Crystal record: Rh10SnPb (Cmmm)

Rh10SnPb was built from Rh5Sn (Cmmm) by making a 1 + 1 superlattice of Sn and Pb (001) planes.

How was it computed?
VASP relaxed the cell in r2SCAN, with PBE PAW potentials (Rh_pv, Sn_d, Pb_d), a 450 eV cutoff, Gaussian smearing of 0.1 eV. That geometry also served for BEEF-vdW (VASP). A copy was also relaxed with PBEsol (VASP) and the machine-learned potential PET-OMat-S.

Computing times, on virtual CPUs of a shared AMD EPYC server
Method | k-points | One run
r2SCAN (VASP) | 8×8×4 | not given
r2SCAN (GPAW) | 8×8×4 | 12 min on 8 CPUs
PBEsol (VASP) | 8×8×4 | not given
BEEF-vdW (VASP) | 8×8×4 | not given
PET-OMat-S | n/a | under 1 s on 1 CPU
One run is the wall time to compute the 12-atom cell from scratch, at fixed geometry with those k-points, plus any analysis of its bands, orbitals and charges, which differs between methods.

BEEF-vdW is a GGA with nonlocal correlation for dispersion forces, fitted with surface chemistry in mind. The density of states is a broadened average over interpolated bands, and can be 20% or more from the value at the Fermi level itself.

Where are the atoms?
Orthorhombic, Cmmm (No. 65), with a = 3.894 Å, b = 11.754 Å, c = 7.826 Å
Rh 4k (0, 0, 0.256), 8n (0, 0.3266, 0.253), 4i (0, 0.1719, 0), 4j (0, 0.1696, 1/2)
Pb 2b (0, 1/2, 0)
Sn 2c (0, 1/2, 1/2)

What does the calculation predict?
Method | Formation energy (eV/atom) | Volume per atom (Å³) | Bulk modulus (GPa) | Density of states within 0.4 eV of E_F (states/eV per atom)
r2SCAN | −0.050 | 14.93 | n/a | 1.18
PBEsol | −0.041 | 14.63 | n/a | 1.23
PET-OMat-S | −0.038 | 15.28 | 201 | n/a
BEEF-vdW | n/a | n/a | n/a | 1.28

It has no band gap in r2SCAN, and the states at the Fermi level are mainly Rh d.

What is known of its stability?
At 0 K, PET-OMat-S finds no imaginary vibration in a supercell of 48 atoms.